Relaxed structures from a DFT study of Li on Hf's site in HfO2 (P21/c)

They can include metastable forms and reference structures, such as a clean host or a free molecule. Learned potentials proposed many of the starting structures, and made any amorphous part.

A periodic cell (Hf23LiO48, charge -3), relaxed in r2SCAN:
72
Lattice="5.9776 -5.1817 -5.2301 5.9776 5.1817 -5.2301 3.3847 0 10.4407" pbc="T T T"
O 8.437 0.835 -7.018
Hf 10.241 -0.198 -6.794
Hf 7.321 -2.852 -6.26
Hf 7.281 2.403 -6.309
O 9.03 -1.708 -6.066
O 10.863 1.223 -5.311
O 6.167 3.858 -5.228
O 11.347 -1.262 -5.1
O 6.23 -1.246 -5.111
O 8.039 -3.392 -4.442
O 8.03 1.738 -4.419
Hf 9.706 -2.389 -4.175
Hf 9.76 2.83 -4.138
Hf 6.864 0.215 -3.716
Hf 11.968 0.215 -3.694
O 8.606 -0.831 -3.426
O 5.299 1.292 -2.757
O 10.392 1.347 -2.721
O 5.168 -3.776 -2.631
O 5.839 -1.331 -2.512
O 10.889 -1.324 -2.484
O 5.687 3.747 -2.459
O 2.516 0.845 -1.825
O 7.606 0.872 -1.807
O 12.7 0.861 -1.805
O 7.64 -4.293 -1.674
Hf 4.231 -0.243 -1.556
Hf 9.321 -0.214 -1.525
Hf 14.472 -0.201 -1.52
Hf 6.432 -2.856 -1.114
Hf 6.411 2.376 -1.099
O 3.061 -1.752 -0.834
O 8.158 -1.715 -0.809
O 8.145 3.435 -0.814
O 4.867 1.244 -0.137
O 9.969 1.261 -0.118
O 5.357 -1.251 0.094
O 10.461 -1.245 0.121
O 7.172 1.726 0.816
O 12.271 1.741 0.81
O 7.156 -3.424 0.859
Hf 8.9 -2.384 1.081
Hf 8.89 2.82 1.067
Hf 5.996 0.208 1.522
Hf 11.115 0.225 1.534
Li 1.122 0.181 1.587
O 2.718 -0.888 1.824
O 7.742 -0.847 1.786
O 12.821 -0.846 1.76
O 7.722 4.319 1.798
O 9.577 -3.875 2.441
O 4.454 1.344 2.48
O 9.528 1.356 2.49
O 10.018 -1.352 2.725
O 5.028 -1.342 2.721
O 10.062 3.853 2.671
O 6.76 0.883 3.409
Hf 3.29 -0.209 3.643
Hf 8.468 -0.234 3.699
Hf 5.579 -2.796 4.135
Hf 5.577 2.379 4.133
O 7.273 -1.697 4.41
O 7.237 3.507 4.409
O 8.996 -3.825 4.966
O 9.11 1.233 5.094
O 4.031 1.273 5.099
O 4.473 -1.246 5.313
O 6.347 1.727 6.016
Hf 8.097 -2.457 6.308
Hf 8.076 2.862 6.292
Hf 5.172 0.212 6.715
O 6.888 -0.891 7.005

A periodic cell (Hf23LiO48, charge -1), relaxed in r2SCAN:
72
Lattice="5.9776 -5.1817 -5.2301 5.9776 5.1817 -5.2301 3.3847 0 10.4407" pbc="T T T"
O 8.409 0.803 -7.003
Hf 10.176 -0.23 -6.747
Hf 7.273 2.398 -6.308
O 8.933 -1.862 -5.885
O 10.86 1.227 -5.32
O 6.167 3.855 -5.196
O 6.265 -1.269 -5.128
O 11.3 -1.269 -5.079
O 8.032 1.73 -4.441
Hf 9.751 2.804 -4.155
Hf 4.734 -2.454 -4.123
Hf 9.767 -2.362 -4.039
Hf 6.865 0.23 -3.721
Hf 11.997 0.216 -3.721
O 7.951 -3.468 -3.585
O 8.624 -0.789 -3.426
O 5.292 1.312 -2.742
O 10.443 1.351 -2.734
O 5.15 -3.8 -2.595
O 5.813 -1.303 -2.533
O 10.889 -1.328 -2.488
O 5.671 3.787 -2.44
O 7.866 -3.971 -2.161
O 12.787 0.942 -1.896
O 2.46 0.857 -1.774
O 7.626 0.942 -1.836
Hf 4.191 -0.217 -1.55
Hf 9.313 -0.174 -1.531
Hf 14.484 -0.214 -1.52
Hf 6.361 -2.791 -1.163
Hf 6.398 2.391 -1.1
O 3.053 -1.749 -0.835
O 8.105 -1.645 -0.826
O 8.084 3.59 -0.785
O 4.846 1.245 -0.112
O 9.994 1.285 -0.136
O 5.369 -1.278 0.076
O 10.441 -1.245 0.1
O 7.267 -3.617 0.573
O 7.204 1.704 0.765
O 12.338 1.673 0.776
Hf 8.881 -2.389 0.984
Hf 8.892 2.836 1.06
Li 0.975 -0.117 1.49
Hf 6.035 0.212 1.489
Hf 11.116 0.23 1.517
O 2.697 -0.941 1.846
O 7.7 -0.934 1.799
O 12.754 -0.931 1.859
O 7.694 4.262 1.851
O 9.561 -3.855 2.386
O 4.526 1.331 2.484
O 9.534 1.348 2.464
O 5.013 -1.323 2.736
O 9.998 -1.344 2.677
O 10.046 3.858 2.679
O 6.803 0.909 3.377
Hf 3.4 -0.256 3.599
Hf 8.456 -0.216 3.694
Hf 10.585 -2.771 3.994
Hf 5.618 -2.805 4.136
Hf 5.606 2.376 4.14
O 7.293 -1.685 4.445
O 7.218 3.565 4.464
O 9.124 -3.818 4.971
O 4.034 1.257 5.048
O 9.101 1.229 5.097
O 4.494 -1.262 5.311
O 6.343 1.707 6.011
Hf 8.062 2.859 6.314
Hf 5.172 0.199 6.706
O 6.871 -0.9 7.017

A periodic cell (Hf23LiO48, charge +1), relaxed in r2SCAN:
72
Lattice="5.9776 -5.1817 -5.2301 5.9776 5.1817 -5.2301 3.3847 0 10.4407" pbc="T T T"
Li 12.098 0.093 -9.097
O 8.455 0.857 -6.989
Hf 10.182 -0.27 -6.776
Hf 7.245 -2.828 -6.335
Hf 7.285 2.417 -6.273
O 8.988 -1.787 -5.925
O 10.85 1.234 -5.309
O 6.152 3.843 -5.188
O 6.241 -1.297 -5.103
O 11.389 -1.253 -5.117
O 8.041 1.818 -4.318
O 8.157 -3.512 -4.233
Hf 9.872 2.62 -4.23
Hf 9.911 -2.322 -4.106
Hf 6.897 0.189 -3.706
Hf 12.077 0.177 -3.698
O 8.655 -0.856 -3.432
O 5.331 1.273 -2.742
O 10.493 1.287 -2.724
O 5.21 -3.805 -2.616
O 5.845 -1.319 -2.529
O 10.963 -1.342 -2.495
O 5.685 3.757 -2.468
O 7.788 -4.247 -1.974
O 12.82 0.919 -1.883
O 2.524 0.876 -1.78
O 7.645 0.851 -1.807
Hf 4.237 -0.211 -1.528
Hf 9.345 -0.233 -1.529
Hf 6.392 -2.775 -1.153
Hf 6.462 2.37 -1.145
O 8.171 -1.755 -0.852
O 8.188 3.516 -0.912
O 3.029 -1.645 -0.66
O 4.909 1.247 -0.114
O 10.003 1.255 -0.135
O 5.422 -1.309 0.066
O 10.451 -1.273 0.127
O 7.272 -3.611 0.602
O 7.22 1.716 0.769
O 12.316 1.66 0.756
Hf 8.901 -2.401 1.048
Hf 8.938 2.777 1.063
Hf 6.048 0.227 1.483
Hf 11.119 0.204 1.544
O 7.675 -0.963 1.808
O 12.793 -0.916 1.831
O 1.949 0.516 1.821
O 7.77 4.255 1.811
O 9.592 -3.871 2.452
O 4.47 1.325 2.499
O 9.531 1.321 2.477
O 4.678 -1.331 2.588
O 10.012 -1.366 2.733
O 10.089 3.826 2.693
O 6.76 0.854 3.374
Hf 8.472 -0.239 3.706
Hf 8.533 4.942 3.71
Hf 3.496 -0.191 3.804
Hf 5.619 -2.859 4.143
Hf 5.634 2.378 4.153
O 7.248 -1.68 4.442
O 7.244 3.515 4.438
O 9.09 -3.872 5.034
O 4.06 1.243 5.122
O 9.159 1.208 5.103
O 4.54 -1.259 5.312
O 6.377 1.666 6.005
Hf 8.079 -2.44 6.318
Hf 8.075 2.797 6.313
Hf 5.207 0.197 6.776
O 6.868 -0.948 7.093

A periodic cell (Hf23LiO48, charge -2, atomic moments summing to 0.8 μB), relaxed in r2SCAN:
72
Lattice="5.9776 -5.1817 -5.2301 5.9776 5.1817 -5.2301 3.3847 0 10.4407" pbc="T T T"
O 8.435 0.844 -7.017
Hf 10.237 -0.194 -6.8
Hf 7.292 -2.829 -6.294
Hf 7.275 2.406 -6.304
O 9.012 -1.705 -6.027
O 10.866 1.222 -5.311
O 6.172 3.866 -5.201
O 6.235 -1.261 -5.104
O 11.354 -1.266 -5.095
O 8.075 -3.459 -4.439
O 8.047 1.716 -4.423
Hf 9.771 -2.364 -4.16
Hf 9.77 2.821 -4.142
Hf 6.85 0.216 -3.719
Hf 11.981 0.221 -3.691
O 8.583 -0.886 -3.421
O 5.303 1.288 -2.759
O 10.398 1.338 -2.726
O 5.164 -3.778 -2.632
O 5.832 -1.324 -2.512
O 10.888 -1.316 -2.481
O 5.682 3.756 -2.453
O 7.643 -4.271 -1.752
O 2.52 0.875 -1.802
O 7.621 0.886 -1.829
O 12.724 0.89 -1.826
Hf 4.234 -0.245 -1.551
Hf 9.325 -0.212 -1.517
Hf 14.475 -0.205 -1.507
Hf 6.419 -2.855 -1.13
Hf 6.412 2.375 -1.112
O 3.05 -1.735 -0.816
O 8.143 -1.699 -0.808
O 8.132 3.47 -0.812
O 4.862 1.251 -0.143
O 9.968 1.264 -0.124
O 5.357 -1.26 0.097
O 10.458 -1.247 0.122
O 7.185 -3.46 0.806
O 7.185 1.708 0.787
O 12.275 1.725 0.795
Hf 8.903 -2.384 1.066
Hf 8.893 2.821 1.071
Li 1.07 0.092 1.504
Hf 6.01 0.208 1.513
Hf 11.109 0.227 1.535
O 2.68 -0.915 1.824
O 7.729 -0.876 1.798
O 12.803 -0.863 1.784
O 7.713 4.298 1.816
O 9.584 -3.872 2.439
O 4.46 1.34 2.466
O 9.527 1.351 2.483
O 5.002 -1.335 2.717
O 10.012 -1.344 2.726
O 10.056 3.855 2.685
O 6.77 0.9 3.389
Hf 3.297 -0.21 3.627
Hf 8.462 -0.229 3.701
Hf 5.582 -2.791 4.135
Hf 5.587 2.375 4.138
O 7.26 -1.673 4.432
O 7.238 3.517 4.426
O 9.03 -3.818 4.984
O 9.114 1.235 5.095
O 4.033 1.274 5.082
O 4.472 -1.251 5.32
O 6.347 1.713 6.016
Hf 8.082 -2.456 6.316
Hf 8.077 2.871 6.302
Hf 5.167 0.211 6.714
O 6.872 -0.897 7.03

A periodic cell (Hf23LiO48, atomic moments summing to 0.9 μB), relaxed in r2SCAN:
72
Lattice="5.9776 -5.1817 -5.2301 5.9776 5.1817 -5.2301 3.3847 0 10.4407" pbc="T T T"
O 8.417 0.801 -7.011
Hf 10.183 -0.221 -6.767
Hf 7.272 2.382 -6.316
O 8.947 -1.86 -5.88
O 10.817 1.235 -5.285
O 6.157 3.82 -5.205
O 6.273 -1.29 -5.123
O 11.339 -1.252 -5.098
O 8.018 1.72 -4.424
Hf 4.738 -2.462 -4.121
Hf 9.897 -2.325 -4.101
Hf 9.704 2.81 -4.132
Hf 6.854 0.205 -3.729
Hf 12.013 0.239 -3.706
O 7.904 -3.361 -3.479
O 8.615 -0.873 -3.424
O 5.3 1.299 -2.752
O 10.434 1.343 -2.717
O 5.183 -3.803 -2.565
O 5.792 -1.302 -2.522
O 10.917 -1.316 -2.502
O 5.688 3.784 -2.458
O 7.88 -3.865 -2.202
O 7.64 0.919 -1.851
O 12.815 0.958 -1.905
O 2.461 0.864 -1.776
Hf 4.171 -0.206 -1.556
Hf 9.319 -0.196 -1.535
Hf 14.498 -0.227 -1.515
Hf 6.269 -2.746 -1.091
Hf 6.432 2.381 -1.134
O 3.041 -1.748 -0.815
O 8.082 -1.674 -0.835
O 8.102 3.601 -0.803
O 4.859 1.264 -0.128
O 9.999 1.27 -0.135
O 5.339 -1.271 0.093
O 10.424 -1.264 0.093
O 7.262 -3.63 0.553
O 7.212 1.702 0.743
O 12.357 1.648 0.771
Hf 8.878 -2.402 0.984
Hf 8.895 2.832 1.062
Li 0.905 -0.288 1.461
Hf 6.048 0.22 1.482
Hf 11.11 0.22 1.516
O 7.685 -0.954 1.793
O 2.684 -0.868 1.85
O 12.755 -0.943 1.866
O 7.697 4.25 1.858
O 9.564 -3.858 2.386
O 4.523 1.338 2.455
O 9.536 1.341 2.461
O 5.006 -1.332 2.739
O 9.991 -1.341 2.674
O 10.052 3.854 2.68
O 6.801 0.905 3.363
Hf 3.469 -0.279 3.618
Hf 8.453 -0.225 3.694
Hf 10.593 -2.765 3.988
Hf 5.628 -2.827 4.145
Hf 5.61 2.376 4.136
O 7.298 -1.691 4.458
O 7.208 3.57 4.471
O 9.189 -3.847 5.013
O 4.024 1.248 5.024
O 9.101 1.206 5.093
O 4.506 -1.276 5.31
O 6.333 1.693 5.998
Hf 8.052 2.842 6.31
Hf 5.169 0.189 6.707
O 6.86 -0.914 7.029

A periodic cell (Hf23LiO48, atomic moments summing to 0.9 μB), relaxed in r2SCAN:
72
Lattice="5.9776 -5.1817 -5.2301 5.9776 5.1817 -5.2301 3.3847 0 10.4407" pbc="T T T"
Li 12.335 0.045 -8.918
O 8.438 0.842 -6.981
Hf 10.195 -0.247 -6.79
Hf 7.272 2.413 -6.276
O 8.994 -1.771 -5.941
O 10.844 1.231 -5.3
O 6.142 3.833 -5.185
O 6.252 -1.308 -5.106
O 11.397 -1.238 -5.116
O 8.278 -3.664 -4.381
O 8.039 1.815 -4.316
Hf 9.878 2.65 -4.239
Hf 9.929 -2.304 -4.129
Hf 6.887 0.177 -3.706
Hf 12.066 0.213 -3.67
O 8.626 -0.911 -3.425
O 5.326 1.263 -2.75
O 10.458 1.306 -2.714
O 5.163 -3.816 -2.631
O 5.847 -1.351 -2.528
O 10.958 -1.318 -2.495
O 5.681 3.741 -2.472
O 7.626 0.819 -1.802
O 2.531 0.867 -1.8
O 12.762 0.878 -1.802
O 7.614 -4.355 -1.67
Hf 4.252 -0.228 -1.542
Hf 9.343 -0.238 -1.52
Hf 14.497 -0.227 -1.498
Hf 6.447 -2.845 -1.14
Hf 6.471 2.365 -1.139
O 8.209 3.435 -0.923
O 8.188 -1.757 -0.83
O 3.036 -1.686 -0.714
O 4.906 1.255 -0.123
O 9.979 1.253 -0.123
O 5.398 -1.274 0.07
O 10.464 -1.255 0.126
O 7.16 -3.422 0.826
O 7.186 1.748 0.798
O 12.28 1.701 0.775
Hf 8.891 -2.376 1.077
Hf 8.921 2.799 1.053
O 2.292 0.242 1.379
Hf 6.014 0.225 1.496
Hf 11.114 0.221 1.544
O 7.706 -0.869 1.792
O 12.787 -0.907 1.818
O 7.783 4.318 1.79
O 9.588 -3.865 2.461
O 9.527 1.342 2.486
O 4.462 1.376 2.515
O 4.649 -1.305 2.584
O 10.007 -1.359 2.727
O 10.082 3.837 2.699
O 6.734 0.845 3.401
Hf 8.456 -0.231 3.705
Hf 3.342 -0.094 3.757
Hf 5.568 -2.816 4.141
Hf 10.643 -2.834 4.084
Hf 5.608 2.378 4.157
O 7.253 -1.701 4.409
O 7.249 3.487 4.418
O 9.112 -3.866 5.033
O 9.147 1.197 5.109
O 4.016 1.259 5.131
O 4.513 -1.246 5.308
O 6.349 1.681 6.01
Hf 8.08 -2.46 6.314
Hf 8.063 2.804 6.309
Hf 5.19 0.184 6.757
O 6.881 -0.93 7.057

A periodic cell (Hf47LiO96, charge -3), relaxed in r2SCAN:
144
Lattice="-4.249 10.3634 -5.2171 -4.249 -10.3634 -5.2171 -6.8419 0 10.4537" pbc="T T T"
Li -7.381 0.177 -8.865
O -8.787 -1.443 -7.668
O -6.856 -4.316 -7.036
O -6.849 0.883 -6.907
Hf -10.198 -0.202 -6.785
Hf -8.049 -2.815 -6.323
Hf -8.04 2.323 -6.339
O -6.326 -1.752 -6.017
O -6.317 3.471 -6.022
O -4.613 -9.008 -5.457
O -4.491 -3.924 -5.34
O -9.606 1.24 -5.284
O -4.471 1.261 -5.328
O -4.493 6.406 -5.339
O -9.108 -1.261 -5.081
O -7.292 -3.474 -4.4
O -7.316 1.746 -4.37
O -7.284 6.904 -4.413
Hf -5.515 -7.639 -4.122
Hf -10.678 -2.371 -4.141
Hf -5.577 -2.375 -4.142
Hf -5.581 2.791 -4.145
Hf -5.526 8.038 -4.136
Hf -8.439 -4.984 -3.69
Hf -3.355 -4.965 -3.701
Hf -8.474 0.221 -3.686
Hf -3.354 0.209 -3.703
Hf -8.453 5.406 -3.704
Hf -3.35 5.391 -3.708
O -6.736 -6.078 -3.405
O -11.849 -0.874 -3.409
O -6.753 -0.869 -3.416
O -6.748 4.309 -3.416
O -10.024 -3.857 -2.73
O -4.923 -3.848 -2.73
O -10.041 1.336 -2.701
O -4.939 1.318 -2.732
O -4.922 6.459 -2.749
O -5.065 -8.954 -2.616
O -4.394 -6.495 -2.5
O -9.551 -1.344 -2.48
O -4.45 -1.34 -2.494
O -9.545 3.843 -2.488
O -4.442 3.82 -2.498
O -7.716 -4.329 -1.795
O -2.603 -4.297 -1.809
O -12.828 0.852 -1.802
O -7.735 0.855 -1.782
O -2.631 0.863 -1.818
O -7.719 6.043 -1.8
Hf -5.987 -5.422 -1.537
Hf -11.124 -0.232 -1.506
Hf -6.009 -0.221 -1.524
Hf -5.996 4.957 -1.535
Hf -8.903 -2.827 -1.081
Hf -3.776 -2.804 -1.077
Hf -8.91 2.371 -1.067
Hf -3.77 2.366 -1.083
Hf -8.879 7.558 -1.077
O -7.178 -6.912 -0.801
O -12.278 -1.749 -0.812
O -7.183 -1.737 -0.811
O -2.13 -1.674 -0.798
O -7.182 3.451 -0.808
O -2.103 3.49 -0.802
O -7.182 8.643 -0.795
O -10.442 -3.959 -0.12
O -5.355 -3.926 -0.12
O -10.465 1.242 -0.103
O -5.363 1.254 -0.121
O -10.462 6.439 -0.109
O -5.353 6.43 -0.126
O -9.977 -6.456 0.133
O -4.879 -6.429 0.118
O -9.972 -1.267 0.121
O -4.888 -1.254 0.119
O -9.971 3.926 0.121
O -4.879 3.925 0.119
O -8.148 -8.639 0.813
O -13.267 -3.479 0.81
O -8.155 -3.466 0.814
O -8.156 1.717 0.816
O -3.061 1.726 0.81
O -13.275 1.789 0.802
O -8.15 6.893 0.813
Hf -6.424 -7.556 1.089
Hf -11.563 -2.355 1.114
Hf -6.439 -2.381 1.084
Hf -11.614 2.779 1.082
Hf -6.441 2.803 1.084
Hf -9.338 -4.976 1.541
Hf -9.345 0.204 1.544
Hf -4.213 0.216 1.527
Hf -9.342 5.392 1.543
O -7.605 -6.045 1.802
O -12.628 -0.903 1.839
O -7.601 -0.866 1.798
O -2.523 -0.865 1.792
O -12.708 4.35 1.809
O -7.614 4.306 1.804
O -10.899 -3.853 2.507
O -5.774 -3.848 2.489
O -10.882 1.34 2.51
O -5.796 1.334 2.487
O -10.899 6.531 2.506
O -10.418 -6.526 2.743
O -10.325 -1.345 2.744
O -5.305 -1.346 2.726
O -5.303 3.837 2.732
O -10.394 9.035 2.699
O -10.411 3.854 2.754
O -8.579 -4.305 3.421
O -3.507 0.838 3.428
O -8.57 0.872 3.421
O -8.589 6.038 3.422
Hf -11.986 -5.421 3.719
Hf -6.862 -5.402 3.703
Hf -12.066 -0.218 3.652
Hf -6.863 -0.221 3.692
Hf -11.983 4.956 3.712
Hf -6.88 4.959 3.7
Hf -9.768 -2.799 4.141
Hf -9.77 2.362 4.145
Hf -4.639 2.36 4.133
Hf -9.765 -8.041 4.213
Hf -9.79 7.588 4.161
O -8.031 -6.89 4.396
O -8.032 -1.721 4.422
O -8.039 3.451 4.425
O -6.206 1.248 5.094
O -10.899 9.033 5.244
O -10.848 -6.419 5.349
O -5.724 -1.258 5.329
O -10.854 -1.266 5.352
O -10.836 3.909 5.354
O -9.017 -3.452 6.034
O -9.002 1.703 6.033
Hf -7.3 -2.365 6.315
Hf -7.289 2.796 6.323
Hf -5.073 0.214 6.743
O -8.479 -0.879 7.038
O -8.476 4.29 7.037
O -6.632 1.309 7.684
Hf -7.71 -0.209 8.958

A periodic cell (Hf47LiO96, charge -1), relaxed in r2SCAN:
144
Lattice="-4.249 10.3634 -5.2171 -4.249 -10.3634 -5.2171 -6.8419 0 10.4537" pbc="T T T"
Li -7.528 -0.125 -8.955
O -8.78 -1.406 -7.668
O -6.607 1.217 -7.377
O -6.855 -4.271 -7.042
Hf -10.234 -0.202 -6.766
Hf -8.068 -2.793 -6.317
Hf -8.099 2.406 -6.345
O -6.389 -1.607 -5.987
O -6.365 3.531 -5.999
O -4.493 -9.011 -5.427
O -4.478 1.24 -5.355
O -4.505 -3.92 -5.337
O -9.615 1.259 -5.272
O -4.504 6.41 -5.325
O -9.133 -1.253 -5.075
O -7.215 1.566 -4.607
O -7.282 -3.473 -4.428
O -7.292 6.879 -4.409
Hf -5.582 2.781 -4.172
Hf -5.512 -7.633 -4.111
Hf -10.697 -2.362 -4.128
Hf -5.592 -2.354 -4.133
Hf -5.554 8.03 -4.121
Hf -8.447 -4.972 -3.7
Hf -3.362 -4.948 -3.693
Hf -8.48 0.211 -3.693
Hf -3.357 0.205 -3.692
Hf -8.467 5.395 -3.681
Hf -3.373 5.393 -3.706
O -6.745 -6.084 -3.401
O -11.871 -0.86 -3.382
O -6.786 -0.904 -3.368
O -6.798 4.224 -3.384
O -10.032 -3.851 -2.732
O -4.936 -3.828 -2.723
O -10.048 1.327 -2.688
O -4.931 1.322 -2.741
O -4.937 6.47 -2.739
O -5.039 -8.943 -2.58
O -4.415 -6.459 -2.497
O -9.567 -1.331 -2.471
O -4.455 -1.324 -2.492
O -9.583 3.833 -2.459
O -4.444 3.832 -2.496
O -7.721 -4.301 -1.811
O -2.611 -4.271 -1.813
O -7.705 0.923 -1.844
O -2.607 0.883 -1.819
O -7.718 6.048 -1.809
O -12.885 0.867 -1.719
Hf -6.021 -5.397 -1.535
Hf -11.147 -0.215 -1.486
Hf -6.014 -0.217 -1.518
Hf -6.003 4.947 -1.528
Hf -8.909 -2.805 -1.081
Hf -3.793 -2.799 -1.068
Hf -8.915 2.368 -1.057
Hf -3.768 2.371 -1.086
Hf -8.895 7.541 -1.074
O -7.201 -6.88 -0.763
O -12.293 -1.743 -0.8
O -7.202 -1.709 -0.778
O -2.142 -1.666 -0.778
O -7.209 3.475 -0.775
O -2.083 3.49 -0.793
O -7.203 8.649 -0.78
O -12.378 3.343 -0.637
O -10.444 -3.945 -0.124
O -5.367 -3.937 -0.105
O -10.496 1.252 -0.069
O -5.351 1.264 -0.121
O -10.474 6.418 -0.097
O -5.359 6.439 -0.123
O -4.872 -6.46 0.12
O -9.989 -6.441 0.133
O -9.982 -1.265 0.133
O -4.893 -1.256 0.127
O -4.878 3.927 0.118
O -10.013 3.911 0.156
O -8.163 -8.649 0.83
O -8.149 -3.486 0.822
O -8.144 1.696 0.801
O -3.027 1.706 0.798
O -8.16 6.896 0.817
Hf -6.451 -7.571 1.109
Hf -11.571 -2.38 1.099
Hf -6.433 -2.393 1.103
Hf -6.436 2.81 1.089
Hf -11.545 2.809 1.222
Hf -9.335 -4.964 1.532
Hf -9.305 0.196 1.536
Hf -4.217 0.221 1.527
Hf -9.334 5.411 1.551
O -13.352 1.707 1.665
O -7.598 -0.888 1.819
O -2.533 -0.871 1.815
O -7.628 4.299 1.814
O -12.7 4.381 1.824
O -7.663 -6.114 1.89
O -12.651 -0.955 1.871
O -10.888 -3.854 2.504
O -5.809 -3.886 2.517
O -10.811 1.322 2.524
O -5.795 1.33 2.488
O -10.897 6.536 2.519
O -10.451 -6.52 2.723
O -5.299 -1.362 2.733
O -5.305 3.843 2.731
O -10.41 9.047 2.72
O -10.342 -1.337 2.769
O -10.431 3.837 2.757
O -8.547 0.864 3.43
O -3.506 0.863 3.426
O -8.592 6.043 3.421
O -8.606 -4.362 3.463
Hf -11.951 -0.271 3.626
Hf -12.024 -5.384 3.72
Hf -6.851 -0.229 3.705
Hf -12.007 4.986 3.729
Hf -6.875 4.972 3.694
Hf -6.911 -5.456 3.76
Hf -9.884 -7.962 4.053
Hf -4.652 2.368 4.141
Hf -9.752 -2.818 4.161
Hf -9.753 2.344 4.154
Hf -9.795 7.582 4.168
O -8.029 -1.736 4.427
O -8.049 3.462 4.421
O -6.211 1.251 5.098
O -10.825 -6.436 5.35
O -10.853 -1.278 5.345
O -5.731 -1.261 5.348
O -10.91 9.028 5.269
O -10.857 3.897 5.354
O -9.026 -3.447 6.042
O -9.013 1.701 6.027
O -9.021 6.868 6.015
Hf -7.304 -2.366 6.326
Hf -7.321 2.814 6.29
Hf -5.089 0.205 6.754
O -8.495 4.301 7.043
O -8.484 -0.884 7.057
O -6.654 1.338 7.671
Hf -7.718 -0.223 8.972

A periodic cell (Hf47LiO96, charge +1), relaxed in r2SCAN:
144
Lattice="-4.249 10.3634 -5.2171 -4.249 -10.3634 -5.2171 -6.8419 0 10.4537" pbc="T T T"
Li -8.381 0.097 -9.08
O -8.809 -1.402 -7.702
O -6.7 0.997 -7.197
O -6.863 -4.301 -7.042
Hf -10.257 -0.204 -6.772
Hf -8.067 -2.788 -6.359
Hf -8.149 2.43 -6.326
O -6.334 -1.631 -6.134
O -6.36 3.482 -6.033
O -4.549 -9.039 -5.407
O -4.503 -3.917 -5.37
O -9.628 1.258 -5.297
O -4.455 1.256 -5.32
O -4.467 6.405 -5.334
O -9.126 -1.251 -5.11
O -7.222 1.579 -4.61
O -7.285 -3.443 -4.461
O -7.309 6.866 -4.439
Hf -5.586 -2.379 -4.161
Hf -5.603 2.807 -4.162
Hf -5.563 -7.594 -4.133
Hf -10.691 -2.36 -4.149
Hf -5.597 7.994 -4.143
Hf -8.457 -4.954 -3.733
Hf -3.358 -4.971 -3.705
Hf -8.471 0.204 -3.72
Hf -3.331 0.227 -3.667
Hf -8.486 5.397 -3.695
Hf -3.367 5.392 -3.701
O -6.758 -6.055 -3.428
O -11.895 -0.903 -3.356
O -6.763 -0.898 -3.429
O -6.806 4.24 -3.401
O -4.933 -3.828 -2.759
O -4.938 6.471 -2.754
O -10.028 -3.845 -2.745
O -10.039 1.323 -2.714
O -4.935 1.341 -2.744
O -5.014 -8.949 -2.63
O -4.436 -6.461 -2.507
O -9.557 -1.325 -2.507
O -4.451 -1.325 -2.523
O -9.568 3.833 -2.482
O -4.445 3.853 -2.515
O -7.694 0.915 -1.87
O -7.717 -4.288 -1.848
O -2.611 -4.291 -1.836
O -12.845 0.9 -1.783
O -2.623 0.881 -1.818
O -7.725 6.066 -1.831
Hf -6.037 -5.393 -1.55
Hf -11.132 -0.196 -1.515
Hf -5.997 -0.209 -1.549
Hf -6.011 4.966 -1.539
Hf -8.866 -2.785 -1.129
Hf -3.806 -2.807 -1.098
Hf -8.883 2.37 -1.099
Hf -3.793 2.384 -1.096
Hf -8.905 7.556 -1.093
O -7.206 -6.878 -0.783
O -7.19 -1.702 -0.813
O -2.157 -1.693 -0.813
O -7.198 3.477 -0.791
O -2.092 3.482 -0.82
O -7.221 8.675 -0.788
O -12.333 3.415 -0.687
O -12.356 -1.6 -0.643
O -10.471 -3.916 -0.142
O -5.384 -3.943 -0.125
O -10.463 1.265 -0.097
O -5.369 1.263 -0.132
O -10.476 6.44 -0.105
O -5.36 6.452 -0.144
O -4.877 -6.471 0.105
O -9.985 -6.421 0.116
O -9.954 -1.268 0.087
O -4.901 -1.261 0.105
O -4.883 3.936 0.098
O -9.957 3.95 0.131
O -8.162 -8.665 0.795
O -8.167 -3.493 0.783
O -8.155 1.705 0.795
O -3.062 1.73 0.789
O -8.149 6.903 0.788
O -13.281 -3.369 0.891
Hf -11.448 -2.546 0.974
O -13.187 1.684 1.01
Hf -6.458 -7.586 1.093
Hf -6.448 -2.387 1.082
Hf -6.436 2.816 1.077
Hf -11.433 2.878 1.146
Hf -9.288 -5.009 1.537
Hf -9.327 0.225 1.501
Hf -4.235 0.224 1.505
Hf -9.322 5.459 1.556
O -7.668 -0.912 1.812
O -2.533 -0.854 1.777
O -13.425 0.557 1.847
O -12.71 4.317 1.824
O -7.633 4.312 1.815
O -7.635 -6.113 1.872
O -10.846 -3.892 2.481
O -5.812 -3.87 2.494
O -5.827 1.328 2.479
O -10.887 1.354 2.519
O -10.909 6.544 2.511
O -10.713 -1.324 2.597
O -10.426 -6.557 2.742
O -5.335 -1.347 2.711
O -5.304 3.844 2.706
O -10.388 3.877 2.75
O -10.41 9.044 2.716
O -8.58 -4.341 3.435
O -8.626 0.835 3.415
O -3.513 0.871 3.396
O -8.565 6.115 3.44
Hf -12.015 -5.41 3.701
Hf -6.879 -5.435 3.737
Hf -6.88 -0.222 3.689
Hf -12.007 4.971 3.711
Hf -6.874 4.96 3.656
Hf -11.885 -0.173 3.816
Hf -9.841 -8.011 4.127
Hf -9.762 -2.851 4.138
Hf -4.657 2.364 4.119
Hf -9.733 2.393 4.155
Hf -9.818 7.626 4.183
O -8.093 -1.716 4.399
O -8.033 3.461 4.405
O -6.228 1.261 5.089
O -10.842 -6.441 5.35
O -5.769 -1.254 5.325
O -10.834 -1.25 5.314
O -10.868 3.896 5.345
O -10.963 9.039 5.264
O -9.032 -3.472 5.991
O -9.003 1.725 6.028
Hf -7.313 -2.37 6.304
Hf -7.29 2.807 6.304
Hf -5.096 0.208 6.746
O -8.49 -0.888 7.039
O -8.465 4.332 7.005
O -6.65 1.322 7.693
Hf -7.739 -0.229 8.946
